Relaxed structures: SnHfO3

Biaxial strain was applied to SnHfO3 in the (0001) plane. Positive strain is tensile. Indices refer to the conventional cell of the ordered crystal (R-3). The atoms and the rest of the lattice relaxed, so that the only stress is the imposed one.

SnHfO3 (R-3), relaxed in LDA (SIESTA):
{"group": "R-3", "cell": {"a": 5.372, "c": 18.965}, "sites": [["Hf", "6c", 0, 0, 0.3333], ["O", "18f", 0.0003, 0.6488, 0.0577], ["Sn", "6c", 0, 0, 0.1152]]}

SnHfO3 (R-3), -3% biaxial strain in the (0001) plane, relaxed in r2SCAN+rVV10 (VASP):
{"group": "R-3", "cell": {"a": 5.204, "c": 20.871}, "sites": [["Hf", "6c", 0, 0, 0.3323], ["O", "18f", 0.0019, 0.6591, 0.0542], ["Sn", "6c", 0, 0, 0.11]]}

SnHfO3 (R-3), -3% biaxial strain in the (0001) plane, relaxed in LDA (SIESTA):
{"group": "R-3", "cell": {"a": 5.211, "c": 19.77}, "sites": [["Hf", "6c", 0, 0, 0.3326], ["O", "18f", 0.0014, 0.6529, 0.0571], ["Sn", "6c", 0, 0, 0.1154]]}

SnHfO3 (R-3), -1.5% biaxial strain in the (0001) plane, relaxed in r2SCAN+rVV10 (VASP):
{"group": "R-3", "cell": {"a": 5.284, "c": 20.563}, "sites": [["Hf", "6c", 0, 0, 0.3325], ["O", "18f", 0.0016, 0.6575, 0.0541], ["Sn", "6c", 0, 0, 0.1094]]}

SnHfO3 (R-3), -1.5% biaxial strain in the (0001) plane, relaxed in LDA (SIESTA):
{"group": "R-3", "cell": {"a": 5.292, "c": 19.383}, "sites": [["Hf", "6c", 0, 0, 0.333], ["O", "18f", 0.0008, 0.6508, 0.0573], ["Sn", "6c", 0, 0, 0.1152]]}

SnHfO3 (R-3), +1.5% biaxial strain in the (0001) plane, relaxed in r2SCAN+rVV10 (VASP):
{"group": "R-3", "cell": {"a": 5.445, "c": 19.963}, "sites": [["Hf", "6c", 0, 0, 0.3328], ["O", "18f", 0.0011, 0.6545, 0.0539], ["Sn", "6c", 0, 0, 0.108]]}

SnHfO3 (R-3), +1.5% biaxial strain in the (0001) plane, relaxed in rev-vdW-DF2 (VASP):
{"group": "R-3", "cell": {"a": 5.494, "c": 19.984}, "sites": [["Hf", "6c", 0, 0, 0.3332], ["O", "18f", 0.0004, 0.3494, 0.0543], ["Sn", "6c", 0, 0, 0.1081]]}

SnHfO3 (R-3), +1.5% biaxial strain in the (0001) plane, relaxed in LDA (SIESTA):
{"group": "R-3", "cell": {"a": 5.453, "c": 18.536}, "sites": [["Hf", "6c", 0, 0, 0.3336], ["O", "18f", 0.0001, 0.6468, 0.9419], ["Sn", "6c", 0, 0, 0.1153]]}

SnHfO3 (R-3), +3% biaxial strain in the (0001) plane, relaxed in r2SCAN+rVV10 (VASP) (doubtful: two programs disagree under rev-vdW-DF2):
{"group": "R-3", "cell": {"a": 5.526, "c": 19.61}, "sites": [["Hf", "6c", 0, 0, 0.3329], ["O", "18f", 0.001, 0.3479, 0.054], ["Sn", "6c", 0, 0, 0.1075]]}

SnHfO3 (R-3), +3% biaxial strain in the (0001) plane, relaxed in rev-vdW-DF2 (VASP) (doubtful: two programs disagree under rev-vdW-DF2):
{"group": "R-3", "cell": {"a": 5.575, "c": 19.564}, "sites": [["Hf", "6c", 0, 0, 0.3334], ["O", "18f", 0.0002, 0.6493, 0.0546], ["Sn", "6c", 0, 0, 0.108]]}

SnHfO3 (R-3), +3% biaxial strain in the (0001) plane, relaxed in LDA (SIESTA) (doubtful: it relaxed to a cell whose proportions differ from the given one's by over 8%):
{"group": "R-3", "cell": {"a": 5.533, "c": 18.087}, "sites": [["Hf", "6c", 0, 0, 0.3341], ["O", "18f", 0.0006, 0.3556, 0.9413], ["Sn", "6c", 0, 0, 0.1156]]}

SnHfO3 (R-3), +3% biaxial strain in the (0001) plane, other dimensions held, relaxed in r2SCAN+rVV10 (VASP):
{"group": "R-3", "cell": {"a": 5.526, "c": 20.283}, "sites": [["Hf", "6c", 0, 0, 0.3329], ["O", "18f", 0.0007, 0.3476, 0.0522], ["Sn", "6c", 0, 0, 0.1042]]}

SnHfO3 (R-3), +3% biaxial strain in the (0001) plane, other dimensions held, relaxed in rev-vdW-DF2 (VASP):
{"group": "R-3", "cell": {"a": 5.575, "c": 20.387}, "sites": [["Hf", "6c", 0, 0, 0.3333], ["O", "18f", 0.0002, 0.6498, 0.0524], ["Sn", "6c", 0, 0, 0.1038]]}

SnHfO3 (R-3), +3% biaxial strain in the (0001) plane, other dimensions held, relaxed in LDA (SIESTA):
{"group": "R-3", "cell": {"a": 5.533, "c": 18.959}, "sites": [["Hf", "6c", 0, 0, "1/3"], ["O", "18f", 0, 0.6465, 0.0558], ["Sn", "6c", 0, 0, 0.1104]]}
